Relaxed structures: W2B

Superlattices of W2B and Mo2B were built with (001) interfaces. Each has n planes of W and then n of Mo, and n was varied. Each stands free: its atoms and lattice relaxed, so the two kinds of layer share one in-plane lattice. The two pure crystals are given unstrained, in the same structure.

MoWB (P4/mbm), 1 + 1 superlattice, relaxed in PBEsol:
{"group": "P4/mbm", "cell": {"a": 5.52, "c": 4.741}, "sites": [["B", "4e", 0, 0, 0.2497], ["Mo", "4g", 0.1683, 0.6683, 0], ["W", "4h", 0.1705, 0.3295, 0.5]]}

MoWB (P4/mbm), 1 + 1 superlattice, relaxed in r2SCAN+SOC:
{"group": "P4/mbm", "cell": {"a": 5.548, "c": 4.757}, "sites": [["B", "4e", 0, 0, 0.2529], ["Mo", "4g", 0.1691, 0.6691, 0], ["W", "4h", 0.1707, 0.3293, 0.5]]}

MoWB (P4/mbm), 1 + 1 superlattice, relaxed in HSE06:
{"group": "P4/mbm", "cell": {"a": 5.523, "c": 4.752}, "sites": [["B", "4e", 0, 0, 0.2502], ["Mo", "4g", 0.169, 0.669, 0], ["W", "4h", 0.1706, 0.3294, 0.5]]}

MoWB (P4/nbm), 2 + 2 superlattice, relaxed in PBEsol:
{"group": "P4/nbm", "origin": 2, "cell": {"a": 5.521, "c": 9.475}, "sites": [["B", "2a", 0.25, 0.25, 0], ["B", "2b", 0.25, 0.25, 0.5], ["B", "4g", 0.25, 0.25, 0.25], ["Mo", "8m", 0.0815, 0.5815, 0.1244], ["W", "8m", 0.0799, 0.5799, 0.6256]]}

MoWB (P4/nbm), 2 + 2 superlattice, relaxed in r2SCAN+SOC:
{"group": "P4/nbm", "origin": 2, "cell": {"a": 5.548, "c": 9.515}, "sites": [["B", "2a", 0.25, 0.25, 0], ["B", "2b", 0.25, 0.25, 0.5], ["B", "4g", 0.25, 0.25, 0.251], ["Mo", "8m", 0.0805, 0.5805, 0.1247], ["W", "8m", 0.0796, 0.5796, 0.6253]]}

MoWB (P4/nbm), 2 + 2 superlattice, relaxed in HSE06:
{"group": "P4/nbm", "origin": 2, "cell": {"a": 5.524, "c": 9.499}, "sites": [["B", "2a", 0.25, 0.25, 0], ["B", "2b", 0.25, 0.25, 0.5], ["B", "4g", 0.25, 0.25, 0.2499], ["Mo", "8m", 0.0804, 0.5804, 0.1242], ["W", "8m", 0.0799, 0.5799, 0.6258]]}

Mo2B (I4/mcm), unstable to distortion according to a learned potential, relaxed in r2SCAN:
{"group": "I4/mcm", "cell": {"a": 5.54, "c": 4.747}, "sites": [["B", "4a", 0, 0, 0.25], ["Mo", "8h", 0.1696, 0.3304, 0.5]]}

Mo2B (I4/mcm), unstable to distortion according to a learned potential, relaxed in PBEsol:
{"group": "I4/mcm", "cell": {"a": 5.507, "c": 4.725}, "sites": [["B", "4a", 0, 0, 0.25], ["Mo", "8h", 0.1692, 0.3308, 0.5]]}

Mo2B (I4/mcm), unstable to distortion according to a learned potential, relaxed in r2SCAN+SOC:
{"group": "I4/mcm", "cell": {"a": 5.541, "c": 4.746}, "sites": [["B", "4a", 0, 0, 0.25], ["Mo", "8h", 0.1697, 0.3303, 0.5]]}

Mo2B (I4/mcm), unstable to distortion according to a learned potential, relaxed in HSE06:
{"group": "I4/mcm", "cell": {"a": 5.515, "c": 4.723}, "sites": [["B", "4a", 0, 0, 0.25], ["Mo", "8h", 0.17, 0.33, 0.5]]}
